TbNi2Al3 (P6/mmm)

The starting structure is Materials Project mp-1208327.

VASP relaxed the atoms and the lattice in PBE, with PBE PAW potentials (Al, Ni_pv, Tb_3), a 520 eV cutoff, Gaussian smearing of 0.1 eV and 4×4×7 k-points along the computed cell's own vectors. The spins are collinear and spin–orbit coupling is left out, so no moment has an orbital part. An atom's moment is the part within a sphere round it, so the atoms' moments needn't add up to the cell's.

Computing times, on virtual CPUs of a shared server
Method | k-points | Work | Runs | Total CPU time
PBE (VASP) | 4×4×7 | 1 cell of 18 atoms, relaxed | 4 | 91 min
A total includes any relaxation, mostly from another method's geometry, and further runs for band edges, spin states, other properties or references, whose cells and meshes can differ.

The 4f electrons of Tb are frozen in the core, as in Tb³⁺, so no computed moment includes theirs. By Hund's rules the free ion has 9 μB, from spin and orbit together, and a crystal's field can lower that. The PBE formation energy is against the pure elements, each relaxed by the same method, and has no fitted corrections. In a test on known compounds, such values lay typically 0.05 eV per atom from measured enthalpies, and over 0.18 in one case of ten. It doesn't show whether the crystal is stable against other compounds.

Property | Method and value
Net spin moment of the 18-atom cell, without the 4f electrons of Tb | PBE gives 0.00 μB
Formation energy | PBE gives −0.655 eV/atom
Volume | PBE gives 15.96 Å³ per atom

In PBE the state given has no atom with a moment of 0.1 μB or more, and no gap or one of under 0.1 eV. Its spins started with sizes of 1.5 μB on Ni. The crystal was first relaxed from a start with parallel spins, and two other patterns of signs were then tried at that geometry. Both ended with much the same moments as the first. An order that wasn't tried may lie lower. The relaxation kept the symmetry of the atoms and their starting spins. Any distortions of under 0.02 Å were then averaged out.

The crystal is hexagonal (P6/mmm). Its 18-atom cell in JSON:
{"lattice_angstrom": [[9.0258, 0.0, 0.0], [-4.5129, 7.8166, 0.0], [0.0, 0.0, 4.0727]], "species": ["Al", "Al", "Al", "Al", "Al", "Al", "Al", "Al", "Al", "Ni", "Ni", "Ni", "Ni", "Ni", "Ni", "Tb", "Tb", "Tb"], "fractional": [[0.0, 0.5, 0.0], [0.5, 0.5, 0.0], [0.5, 0.0, 0.0], [0.0, 0.7034, 0.5], [0.0, 0.2966, 0.5], [0.2966, 0.2966, 0.5], [0.7034, 0.7034, 0.5], [0.7034, 0.0, 0.5], [0.2966, 0.0, 0.5], [0.3638, 0.1819, 0.0], [0.6362, 0.8181, 0.0], [0.8181, 0.1819, 0.0], [0.1819, 0.8181, 0.0], [0.8181, 0.6362, 0.0], [0.1819, 0.3638, 0.0], [0.6667, 0.3333, 0.5], [0.3333, 0.6667, 0.5], [0.0, 0.0, 0.0]]}

Spin moments in μB, without the 4f electrons of Tb, in the same order of atoms:
PBE: 0.00 0.00 0.00 0.00 0.00 0.00 0.00 0.00 0.00 0.00 0.00 0.00 0.00 0.00 0.00 0.00 0.00 0.00